Trigonal Gd3InO6 from first principles

The starting structure is Materials Project mp-756715.

Method
VASP relaxed the atoms and the lattice in PBE+U, with PBE PAW potentials (O, In_d, Gd), a 520 eV cutoff, Gaussian smearing of 0.05 eV, U = 6 eV on Gd f and 4×4×4 k-points along the computed cell's own vectors. The spins are collinear and spin–orbit coupling is left out, so no moment has an orbital part. An atom's moment is the part within a sphere round it, so the atoms' moments needn't add up to the cell's. In a test, a search of spin orders like the one below ended with antiparallel spins for three in four known antiferromagnets, and with parallel ones for seven in eight ferromagnets.

Computing times, on virtual CPUs of a shared Intel Xeon server
Method | k-points | Work | Runs | Total CPU time
PBE+U (VASP) | 4×4×4 | 1 cell of 20 atoms, relaxed | 5 | 43 h
A total includes any relaxation, mostly from another method's geometry, and further runs for band edges, spin states, other properties or references, whose cells and meshes can differ.

The PBE+U formation energy is against the pure elements, each relaxed by the same method. It includes the fitted corrections of Wang et al. (2021) that the Materials Project uses: −0.687 eV for each O. In a test on known compounds, such values lay typically 0.05 eV per atom from measured enthalpies, and over 0.18 in one case of ten. It doesn't show whether the crystal is stable against other compounds.

Structure
The crystal is trigonal (R-3). Its 20-atom cell in fractional coordinates:
a, b, c = 6.772, 6.772, 6.772 Å; α, β, γ = 92.1°, 92.1°, 92.1°
O 0.3096 0.0687 0.9112
O 0.0888 0.6904 0.9313
O 0.5958 0.4655 0.8103
O 0.9313 0.0888 0.6904
O 0.4655 0.8103 0.5958
O 0.1897 0.4042 0.5345
O 0.8103 0.5958 0.4655
O 0.5345 0.1897 0.4042
O 0.0687 0.9112 0.3096
O 0.4042 0.5345 0.1897
O 0.9112 0.3096 0.0687
O 0.6904 0.9313 0.0888
In 0 0 0
In 0.5 0.5 0.5
Gd 0.4403 0.7468 0.9323
Gd 0.9323 0.4403 0.7468
Gd 0.2532 0.0677 0.5597
Gd 0.7468 0.9323 0.4403
Gd 0.0677 0.5597 0.2532
Gd 0.5597 0.2532 0.0677

Spin moments in μB, in the same order of atoms:
PBE+U: 0.00 −0.01 −0.01 0.00 −0.01 −0.01 0.01 0.01 0.00 0.01 0.01 0.00 0.00 0.00 6.84 6.84 6.84 −6.84 −6.84 −6.84

Results
Property | Method and value
Net spin moment of the 20-atom cell | PBE+U gives 0.00 μB
Formation energy | PBE+U gives −3.397 eV/atom
Volume | PBE+U gives 15.50 Å³ per atom

In PBE+U the state given has antiparallel spins that cancel, and a gap at the computed k-points. Its spins started with sizes of 7 μB on Gd. The crystal was first relaxed from a start with parallel spins, and two other patterns of signs were then tried at that geometry. The lower lay 1 meV per atom of Gd below the first state, so it was relaxed in its turn and is the one given. The first had parallel spins, with a net moment of 42.00 μB for this cell. So small a difference leaves the true order open. The relaxation kept the symmetry of the atoms and their starting spins. Any distortions of under 0.02 Å were then averaged out.